Relaxed structures: Ca4AsS2Cl

In Ca4AsS2Cl, every As atom was replaced by P, Sb or Bi. Each began in the structure of Ca4AsS2Cl, and the atoms and the lattice relaxed within its symmetry.

Ca4AsS2Cl (I4/mmm), relaxed in HSE06 (VASP):
{"group": "I4/mmm", "cell": {"a": 5.778, "c": 11.749}, "sites": [["As", "2a", 0, 0, 0], ["Ca", "4c", 0, 0.5, 0], ["Ca", "4e", 0, 0, 0.2398], ["Cl", "2b", 0, 0, 0.5], ["S", "4d", 0, 0.5, 0.25]]}

Ca4AsS2Cl (I4/mmm), relaxed in PBEsol (GPAW):
{"group": "I4/mmm", "cell": {"a": 5.719, "c": 11.568}, "sites": [["As", "2a", 0, 0, 0], ["Ca", "4c", 0, 0.5, 0], ["Ca", "4e", 0, 0, 0.2418], ["Cl", "2b", 0, 0, 0.5], ["S", "4d", 0, 0.5, 0.25]]}

Ca4AsS2Cl (I4/mmm), relaxed in OFR2 (VASP):
{"group": "I4/mmm", "cell": {"a": 5.715, "c": 11.566}, "sites": [["As", "2a", 0, 0, 0], ["Ca", "4c", 0, 0.5, 0], ["Ca", "4e", 0, 0, 0.2414], ["Cl", "2b", 0, 0, 0.5], ["S", "4d", 0, 0.5, 0.25]]}

Ca4PS2Cl (I4/mmm), relaxed in PBEsol (GPAW):
{"group": "I4/mmm", "cell": {"a": 5.671, "c": 11.513}, "sites": [["Ca", "4c", 0, 0.5, 0], ["Ca", "4e", 0, 0, 0.2377], ["Cl", "2b", 0, 0, 0.5], ["P", "2a", 0, 0, 0], ["S", "4d", 0, 0.5, 0.25]]}

Ca4PS2Cl (I4/mmm), relaxed in OFR2 (VASP):
{"group": "I4/mmm", "cell": {"a": 5.67, "c": 11.514}, "sites": [["Ca", "4c", 0, 0.5, 0], ["Ca", "4e", 0, 0, 0.2376], ["Cl", "2b", 0, 0, 0.5], ["P", "2a", 0, 0, 0], ["S", "4d", 0, 0.5, 0.25]]}

Ca4SbS2Cl (I4/mmm), relaxed in PBEsol (GPAW):
{"group": "I4/mmm", "cell": {"a": 5.867, "c": 11.723}, "sites": [["Ca", "4c", 0, 0.5, 0], ["Ca", "4e", 0, 0, 0.2517], ["Cl", "2b", 0, 0, 0.5], ["S", "4d", 0, 0.5, 0.25], ["Sb", "2a", 0, 0, 0]]}

Ca4SbS2Cl (I4/mmm), relaxed in r2SCAN (VASP):
{"group": "I4/mmm", "cell": {"a": 5.937, "c": 11.884}, "sites": [["Ca", "4c", 0, 0.5, 0], ["Ca", "4e", 0, 0, 0.2508], ["Cl", "2b", 0, 0, 0.5], ["S", "4d", 0, 0.5, 0.25], ["Sb", "2a", 0, 0, 0]]}

Ca4SbS2Cl (I4/mmm), relaxed in OFR2 (VASP):
{"group": "I4/mmm", "cell": {"a": 5.866, "c": 11.729}, "sites": [["Ca", "4c", 0, 0.5, 0], ["Ca", "4e", 0, 0, 0.2514], ["Cl", "2b", 0, 0, 0.5], ["S", "4d", 0, 0.5, 0.25], ["Sb", "2a", 0, 0, 0]]}

Ca4BiS2Cl (I4/mmm), relaxed in PBEsol (GPAW):
{"group": "I4/mmm", "cell": {"a": 5.913, "c": 11.766}, "sites": [["Bi", "2a", 0, 0, 0], ["Ca", "4c", 0, 0.5, 0], ["Ca", "4e", 0, 0, 0.2542], ["Cl", "2b", 0, 0, 0.5], ["S", "4d", 0, 0.5, 0.25]]}

Ca4BiS2Cl (I4/mmm), relaxed in r2SCAN (VASP):
{"group": "I4/mmm", "cell": {"a": 5.976, "c": 11.919}, "sites": [["Bi", "2a", 0, 0, 0], ["Ca", "4c", 0, 0.5, 0], ["Ca", "4e", 0, 0, 0.2529], ["Cl", "2b", 0, 0, 0.5], ["S", "4d", 0, 0.5, 0.25]]}

Ca4BiS2Cl (I4/mmm), relaxed in OFR2 (VASP):
{"group": "I4/mmm", "cell": {"a": 5.905, "c": 11.762}, "sites": [["Bi", "2a", 0, 0, 0], ["Ca", "4c", 0, 0.5, 0], ["Ca", "4e", 0, 0, 0.2537], ["Cl", "2b", 0, 0, 0.5], ["S", "4d", 0, 0.5, 0.25]]}

Ca4BiS2Cl (I4/mmm), relaxed in WC (SIESTA):
{"group": "I4/mmm", "cell": {"a": 5.919, "c": 11.787}, "sites": [["Bi", "2a", 0, 0, 0], ["Ca", "4c", 0, 0.5, 0], ["Ca", "4e", 0, 0, 0.2541], ["Cl", "2b", 0, 0, 0.5], ["S", "4d", 0, 0.5, 0.25]]}

Ca4SbS2Cl (I4/mmm), held on the lattice of Ca4AsS2Cl, relaxed in HSE06 (VASP):
{"group": "I4/mmm", "cell": {"a": 5.778, "c": 11.749}, "sites": [["Ca", "4c", 0, 0.5, 0], ["Ca", "4e", 0, 0, 0.2516], ["Cl", "2b", 0, 0, 0.5], ["S", "4d", 0, 0.5, 0.25], ["Sb", "2a", 0, 0, 0]]}

Ca4SbS2Cl (I4/mmm), held on the lattice of Ca4AsS2Cl, relaxed in PBEsol (GPAW):
{"group": "I4/mmm", "cell": {"a": 5.719, "c": 11.568}, "sites": [["Ca", "4c", 0, 0.5, 0], ["Ca", "4e", 0, 0, 0.2529], ["Cl", "2b", 0, 0, 0.5], ["S", "4d", 0, 0.5, 0.25], ["Sb", "2a", 0, 0, 0]]}

Ca4SbS2Cl (I4/mmm), held on the lattice of Ca4AsS2Cl, relaxed in r2SCAN (VASP):
{"group": "I4/mmm", "cell": {"a": 5.78, "c": 11.714}, "sites": [["Ca", "4c", 0, 0.5, 0], ["Ca", "4e", 0, 0, 0.2521], ["Cl", "2b", 0, 0, 0.5], ["S", "4d", 0, 0.5, 0.25], ["Sb", "2a", 0, 0, 0]]}

Ca4SbS2Cl (I4/mmm), held on the lattice of Ca4AsS2Cl, relaxed in OFR2 (VASP):
{"group": "I4/mmm", "cell": {"a": 5.715, "c": 11.567}, "sites": [["Ca", "4c", 0, 0.5, 0], ["Ca", "4e", 0, 0, 0.2527], ["Cl", "2b", 0, 0, 0.5], ["S", "4d", 0, 0.5, 0.25], ["Sb", "2a", 0, 0, 0]]}
